Relaxed structures: NbIr3

In NbIr3, every Ir atom was replaced by Os or Pt. Each began in the structure of NbIr3, and the atoms and the lattice relaxed within its symmetry.

NbIr3 (Pm-3m), relaxed in PBEsol+D3(BJ) (our DFT code):
{"group": "Pm-3m", "cell": {"a": 3.851}, "sites": [["Ir", "3c", 0, 0.5, 0.5], ["Nb", "1a", 0, 0, 0]]}

NbIr3 (Pm-3m), relaxed in TM (VASP):
{"group": "Pm-3m", "cell": {"a": 3.887}, "sites": [["Ir", "3c", 0, 0.5, 0.5], ["Nb", "1a", 0, 0, 0]]}

NbIr3 (Pm-3m), relaxed in HSE06 (our DFT code):
{"group": "Pm-3m", "cell": {"a": 3.88}, "sites": [["Ir", "3c", 0, 0.5, 0.5], ["Nb", "1a", 0, 0, 0]]}

NbIr3 (Pm-3m), relaxed in optB88-vdW (CP2K):
{"group": "Pm-3m", "cell": {"a": 3.926}, "sites": [["Ir", "3c", 0, 0.5, 0.5], ["Nb", "1a", 0, 0, 0]]}

NbOs3 (Pm-3m), relaxed in r2SCAN (our DFT code):
{"group": "Pm-3m", "cell": {"a": 3.906}, "sites": [["Nb", "1a", 0, 0, 0], ["Os", "3c", 0, 0.5, 0.5]]}

NbPt3 (Pm-3m), relaxed in r2SCAN (our DFT code):
{"group": "Pm-3m", "cell": {"a": 3.974}, "sites": [["Nb", "1a", 0, 0, 0], ["Pt", "3c", 0, 0.5, 0.5]]}

NbPt3 (Pm-3m), relaxed in PBEsol+D3(BJ) (our DFT code):
{"group": "Pm-3m", "cell": {"a": 3.914}, "sites": [["Nb", "1a", 0, 0, 0], ["Pt", "3c", 0, 0.5, 0.5]]}

NbPt3 (Pm-3m), relaxed in TM (VASP):
{"group": "Pm-3m", "cell": {"a": 3.956}, "sites": [["Nb", "1a", 0, 0, 0], ["Pt", "3c", 0, 0.5, 0.5]]}

NbPt3 (Pm-3m), relaxed in HSE06 (our DFT code):
{"group": "Pm-3m", "cell": {"a": 3.959}, "sites": [["Nb", "1a", 0, 0, 0], ["Pt", "3c", 0, 0.5, 0.5]]}

NbPt3 (Pm-3m), relaxed in optB88-vdW (CP2K):
{"group": "Pm-3m", "cell": {"a": 4.005}, "sites": [["Nb", "1a", 0, 0, 0], ["Pt", "3c", 0, 0.5, 0.5]]}

NbPt3 (Pm-3m), held on the lattice of NbIr3, relaxed in r2SCAN (our DFT code):
{"group": "Pm-3m", "cell": {"a": 3.899}, "sites": [["Nb", "1a", 0, 0, 0], ["Pt", "3c", 0, 0.5, 0.5]]}

NbPt3 (Pm-3m), held on the lattice of NbIr3, relaxed in PBEsol (VASP):
{"group": "Pm-3m", "cell": {"a": 3.882}, "sites": [["Nb", "1a", 0, 0, 0], ["Pt", "3c", 0, 0.5, 0.5]]}

NbPt3 (Pm-3m), held on the lattice of NbIr3, relaxed in PBEsol+D3(BJ) (our DFT code):
{"group": "Pm-3m", "cell": {"a": 3.851}, "sites": [["Nb", "1a", 0, 0, 0], ["Pt", "3c", 0, 0.5, 0.5]]}

NbPt3 (Pm-3m), held on the lattice of NbIr3, relaxed in TM (VASP):
{"group": "Pm-3m", "cell": {"a": 3.887}, "sites": [["Nb", "1a", 0, 0, 0], ["Pt", "3c", 0, 0.5, 0.5]]}

NbPt3 (Pm-3m), held on the lattice of NbIr3, relaxed in HSE06 (our DFT code):
{"group": "Pm-3m", "cell": {"a": 3.88}, "sites": [["Nb", "1a", 0, 0, 0], ["Pt", "3c", 0, 0.5, 0.5]]}

NbPt3 (Pm-3m), held on the lattice of NbIr3, relaxed in optB88-vdW (CP2K):
{"group": "Pm-3m", "cell": {"a": 3.926}, "sites": [["Nb", "1a", 0, 0, 0], ["Pt", "3c", 0, 0.5, 0.5]]}
